HgZn7Se7S (Pm)

This crystal was derived from HgZn7S8 (Pm; itself made from ZnS by substitution) by replacing 87.5% of the S by Se in an ordered pattern.

We optimised the atoms and lattice with plane-wave PBE in VASP, keeping the symmetry. We then ran the hybrid HSE06@PBE (GPAW) on the result. For comparison we relaxed it with the machine-learned potential SevenNet-l3i5.

Computing times, on virtual CPUs of a shared server
Method | k-points | One run
PBE (VASP) | 4×7×2 | not given
HSE06@PBE (GPAW) | 2×4×1 | 3.2 min on 4 CPUs
SevenNet-l3i5 | n/a | under 1 s on 1 CPU
One run is the wall time to compute the 16-atom cell from scratch, at fixed geometry with those k-points, plus any analysis of its bands, orbitals and charges, which differs between methods.

Spin-orbit coupling is left out of the properties listed below, though the crystal holds Hg. The formation energy's elemental references include the S8 molecule.

Monoclinic, Pm (No. 6), with a = 7.059 Å, b = 4.062 Å, c = 13.383 Å, β = 90.0°
Se 1b (0.164, 1/2, 0.1859), 1b (0.814, 1/2, 0.4292), 1b (0.166, 1/2, 0.7016), 1b (0.831, 1/2, 0.9414), 1a (0.352, 0, 0.4245), 1a (0.668, 0, 0.6870), 1a (0.338, 0, 0.9420)
S 1a (0.668, 0, 0.1848)
Zn 1b (0.166, 1/2, 0.0006), 1b (0.821, 1/2, 0.2422), 1b (0.829, 1/2, 0.7548), 1a (0.668, 0, 0.0074), 1a (0.345, 0, 0.2397), 1a (0.667, 0, 0.4996), 1a (0.340, 0, 0.7563)
Hg 1b (0.163, 1/2, 0.5029)

Property | Method and value
Band gap (eV) | PBE gives 0.63, HSE06@PBE gives 1.53
Formation energy (eV/atom) | PBE gives −0.634, SevenNet-l3i5 gives −0.640
Volume per atom (Å³) | PBE gives 23.99, SevenNet-l3i5 gives 24.10
Bulk modulus (GPa) | SevenNet-l3i5 gives 56

In PBE the gap is direct; the valence edge is mainly Se p; the conduction edge is mainly Zn s and Se s. Local-orbital revPBE+D3(BJ) in the program CP2K has no result, as it failed a test of convergence.

At 0 K, SevenNet-l3i5 finds no imaginary vibration in a supercell of 32 atoms.